Sc2CoGaGe (C2/m)

This crystal was derived from Sc2FeSiGe (C2/m) by replacing Fe by Co, then replacing Si by Ga.

How was it computed?
r2SCAN: meta-GGA DFT (our DFT code), gave the structure
HSE06: hybrid DFT (our DFT code), relaxed for itself
PBEsol: plane-wave DFT (GPAW), relaxed for itself
SevenNet-l3i5: machine-learned potential, relaxed for itself

Computing times, on virtual CPUs of a shared AMD EPYC server
Method | k-points | One run
r2SCAN (our DFT code) | 9×9×4 | 2 min on 1 CPU
PBEsol (GPAW) | 9×9×4 | not given
r2SCAN+rVV10 (our DFT code) | 9×9×4 | 87 s on 1 CPU
HSE06 (our DFT code) | 9×9×4 | 84 s on 8 CPUs
SevenNet-l3i5 | n/a | under 1 s on 1 CPU
PBEsol+DMFT (w2dynamics) | 10×10×10 | not given
One run is the wall time to compute the 10-atom cell from scratch, at fixed geometry with those k-points, plus any analysis of its bands, orbitals and charges, which differs between methods. DMFT's k-points and times are for primitive cells, which can have fewer atoms, and one run covers its bands and all the iterations of its loop.

The properties listed below are for a state with no moment on Co. HSE06 tends to make a metal's bands too wide and its moments too large, so a GGA is often nearer to measurement. The density of states is a broadened average over interpolated bands, and can be 20% or more from the value at the Fermi level itself.

Where are the atoms?
The crystal is monoclinic (C2/m). Its primitive cell in extended XYZ format, in Å:
10
Lattice="4.9053 -2.0019 0.0597 4.9053 2.0019 0.0597 -4.389 0 8.6355" pbc="T T T"
Ga 1.453 0 3.853
Ga 3.968 0 4.902
Sc -1.415 0 2.862
Sc 6.836 0 5.893
Sc 1.303 0 1.042
Sc 4.119 0 7.712
Co -0.17 0 5.782
Co 5.591 0 2.972
Ge 4.144 0 1.081
Ge 1.277 0 7.674

What does the calculation predict?
Property | Method and value
Formation energy (eV/atom) | r2SCAN gives −0.684, HSE06 gives −0.609, PBEsol gives −0.716, SevenNet-l3i5 gives −0.695
Volume per atom (Å³) | r2SCAN gives 17.06, HSE06 gives 17.07, PBEsol gives 16.77, SevenNet-l3i5 gives 17.44
Density of states at E_F (states/eV per atom) | r2SCAN gives 0.59, HSE06 gives 0.39, PBEsol gives 0.68

It has no band gap in r2SCAN, and the states at the Fermi level are mainly Sc d and Co d. It has none in HSE06 either. Dynamical mean-field theory (PBEsol+DMFT in w2dynamics; U = 7.3 eV and J = 0.88 eV on Co d) describes the paramagnet at 600 K. Such results depend on U and J. The paramagnet is a Fermi liquid. It has a mass enhancement of 1.2 and no large unscreened d moment.